Relaxed structures: ZrSeTe

The Se and Te atoms of ZrSeTe were arranged in different patterns on the sites that they share. All patterns used one cell of 12 atoms with 8 of these sites, and the atoms and the lattice relaxed.

ZrSeTe (P21/m), relaxed in r2SCAN+D3(BJ) (VASP):
{"group": "P2_1/m", "cell": {"a": 6.586, "b": 3.889, "c": 6.737, "beta": 91.78}, "sites": [["Se", "2e", 0.2347, 0.75, 0.0913], ["Te", "2e", 0.2713, 0.25, 0.5914], ["Zr", "2e", 0.005, 0.25, 0.2407]]}

ZrSeTe (P21/m), relaxed in rev-vdW-DF2 (VASP):
{"group": "P2_1/m", "cell": {"a": 6.532, "b": 3.851, "c": 6.672, "beta": 91.63}, "sites": [["Se", "2e", 0.2432, 0.75, 0.0909], ["Te", "2e", 0.2779, 0.25, 0.591], ["Zr", "2e", 0.0051, 0.25, 0.2402]]}

ZrSeTe (P1), relaxed in r2SCAN+D3(BJ) (VASP):
12
Lattice="-0.0515 3.8322 6.5104 -0.0486 -3.9311 6.5694 6.7241 -3.8844 0.1631" pbc="T T T"
Te 2.734 -2.992 4.869
Se 2.728 0.923 5.136
Se 6.107 -1.021 5.211
Se 6.087 -4.926 5.267
Zr 1.599 -1.006 6.637
Zr 1.557 2.815 6.603
Zr 4.955 -2.928 6.704
Zr 4.929 0.904 6.675
Se 3.785 -1.03 8.204
Te 0.41 0.93 8.449
Te 3.798 -4.873 8.534
Te 0.43 -2.941 8.464

ZrSeTe (P1), relaxed in rev-vdW-DF2 (VASP):
12
Lattice="-0.0543 3.7975 6.4791 -0.0511 -3.8856 6.532 6.6561 -3.8443 0.1561" pbc="T T T"
Te 2.706 -2.955 4.802
Se 6.041 -1.006 5.129
Se 2.699 0.916 5.059
Se 6.024 -4.868 5.187
Zr 1.578 -0.99 6.602
Zr 4.873 0.898 6.636
Zr 1.537 2.792 6.567
Zr 4.904 -2.89 6.667
Se 3.744 -1.012 8.21
Te 3.756 -4.821 8.528
Te 0.421 -2.908 8.461
Te 0.402 0.924 8.451

ZrSeTe (Cm), relaxed in r2SCAN+D3(BJ) (VASP):
{"group": "Cm", "cell": {"a": 13.052, "b": 7.778, "c": 9.301, "beta": 133.61}, "sites": [["Se", "2a", 0.2098, 0, 0.9223], ["Se", "2a", 0.3108, 0.5, 0.5923], ["Se", "4b", 0.0606, 0.2531, 0.0949], ["Te", "2a", 0.2294, 0.5, 0.9186], ["Te", "2a", 0.2927, 0, 0.5981], ["Te", "4b", 0.478, 0.2465, 0.4199], ["Zr", "2a", 0.2512, 0, 0.2479], ["Zr", "2a", 0.2562, 0.5, 0.2577], ["Zr", "4b", 0.0114, 0.2429, 0.7623]]}

ZrSeTe (Cm), relaxed in rev-vdW-DF2 (VASP):
{"group": "Cm", "cell": {"a": 12.983, "b": 7.699, "c": 9.239, "beta": 133.81}, "sites": [["Se", "2a", 0.2142, 0, 0.9227], ["Se", "2a", 0.3069, 0.5, 0.5922], ["Se", "4b", 0.0565, 0.2526, 0.0944], ["Te", "2a", 0.233, 0.5, 0.9192], ["Te", "2a", 0.2899, 0, 0.5977], ["Te", "4b", 0.4815, 0.2468, 0.4203], ["Zr", "2a", 0.2512, 0, 0.2471], ["Zr", "2a", 0.2558, 0.5, 0.2579], ["Zr", "4b", 0.0115, 0.2427, 0.7625]]}

ZrSeTe (P3m1), relaxed in r2SCAN+D3(BJ) (VASP):
{"group": "P3m1", "cell": {"a": 3.885, "c": 6.48}, "sites": [["Se", "1a", 0, 0, 0.2295], ["Te", "1c", "2/3", "1/3", 0.7159], ["Zr", "1b", "1/3", "2/3", 0.0024]]}
